Hf3SSe3Te2 (P3m1)

This crystal was built from Zr3SSe3Te2 (P3m1; itself made from ZrSe2 by substitution) by replacing Zr by Hf.

Structure relaxed by r2SCAN+D3(BJ) in a DFT program. Relaxed separately: the hybrid HSE06+D3(BJ) and rVV10.

Computing times, on virtual CPUs of a shared AMD EPYC server
Method | k-points | One run
r2SCAN+D3(BJ) | 10×10×2 | 2.4 min on 1 CPU
rVV10 | 10×10×2 | 61 s on 1 CPU
r2SCAN | 10×10×2 | 72 s on 1 CPU
HSE06+D3(BJ) | 10×10×2 | 1.7 min on 8 CPUs
One run is the wall time to compute the 9-atom cell from scratch, at fixed geometry with those k-points, plus any analysis of its bands, orbitals and charges, which differs between methods.

The formation energy's elemental references include the S8 molecule. HSE06+D3(BJ): In tests on layered crystals, this functional made a layer's own lattice about 1% too small, and put the layers about 3% too close. HSE06+D3(BJ) tends to make a metal's bands too wide and its moments too large, so a GGA is often nearer to measurement. The density of states is a broadened average over interpolated bands, and can be 20% or more from the value at the Fermi level itself.

{"space_group": "P3m1 (No. 156)", "abc_angstrom": [3.795, 3.795, 19.14], "angles": [90, 90, 120], "sites": [["S", "1b", 0.3333, 0.6667, 0.7423], ["Se", "1c", 0.6667, 0.3333, 0.2463], ["Se", "1b", 0.3333, 0.6667, 0.0852], ["Se", "1c", 0.6667, 0.3333, 0.5908], ["Hf", "1a", 0, 0, 0.0072], ["Hf", "1a", 0, 0, 0.3243], ["Hf", "1a", 0, 0, 0.6724], ["Te", "1b", 0.3333, 0.6667, 0.4214], ["Te", "1c", 0.6667, 0.3333, 0.9101]]}

At 0 K, r2SCAN+D3(BJ) finds no imaginary vibration at the zone centre.

Property | r2SCAN+D3(BJ) | HSE06+D3(BJ) | rVV10
Formation energy (eV/atom) | −1.403 | −1.392 | −1.161
Volume per atom (Å³) | 26.52 | 24.76 | 27.06
Bulk modulus (GPa) | n/a | n/a | 33
Density of states at E_F (states/eV per atom) | 0.16 | 0.13 | 0.23
Shear modulus (GPa) | n/a | n/a | 20
Highest phonon at Γ (cm⁻¹) | 290 | n/a | 273

It has no band gap in r2SCAN+D3(BJ), and the states at the Fermi level are mainly Hf d. It has none in HSE06+D3(BJ) either.